TaWMoP3 (P-6m2)

This crystal was derived from TaWMoP3 (P3m1; itself made from MoP by substitution) by rearranging the Mo and Ta atoms into a pattern of space group P-6m2.

Method
Structure relaxed by PBEsol in a DFT program. Relaxed separately: the machine-learned potential SevenNet-l3i5.

Computing times, on virtual CPUs of a shared Intel Xeon (Granite Rapids) server
Method | k-points | One run
PBEsol | 10×10×2 | 66 s on 1 CPU
r2SCAN | 10×10×2 | 48 s on 1 CPU
SevenNet-l3i5 | n/a | under 1 s on 1 CPU
One run is the wall time to compute the 12-atom cell from scratch, at fixed geometry with those k-points, plus any analysis of its bands, orbitals and charges, which differs between methods.

The density of states is a broadened average over interpolated bands, and can be 20% or more from the value at the Fermi level itself. The formation energy's elemental references include orthorhombic P.

Properties
Property | Method and value
Formation energy (eV/atom) | PBEsol gives −0.753, SevenNet-l3i5 gives −0.752
Volume per atom (Å³) | PBEsol gives 14.59, SevenNet-l3i5 gives 15.12
Bulk modulus (GPa) | SevenNet-l3i5 gives 238
Density of states within 0.4 eV of E_F (states/eV per atom) | PBEsol gives 0.41

It has no band gap in PBEsol, and the states at the Fermi level are mainly Mo d, Ta d and W d.

Stability
At 0 K, PBEsol finds no imaginary vibration at the zone centre, though SevenNet-l3i5 finds it unstable, with imaginary vibration in a supercell of 48 atoms (down to 49i cm⁻¹). In PBEsol another ordering, of space group P-6m2, lies 9 meV/atom lower.

Structure
The crystal is hexagonal (P-6m2). Its primitive cell in fractional coordinates:
a, b, c = 3.231, 3.231, 19.369 Å; α, β, γ = 90°, 90°, 120°
P 0.3333 0.6667 0.4197
P 0.3333 0.6667 0.9202
P 0.3333 0.6667 0.2472
P 0.3333 0.6667 0.7569
P 0.3333 0.6667 0.0838
P 0.3333 0.6667 0.5843
Mo 0 0 0.1653
Mo 0 0 0.8388
Ta 0 0 0.6706
Ta 0 0 0.3334
W 0 0 0.002
W 0 0 0.502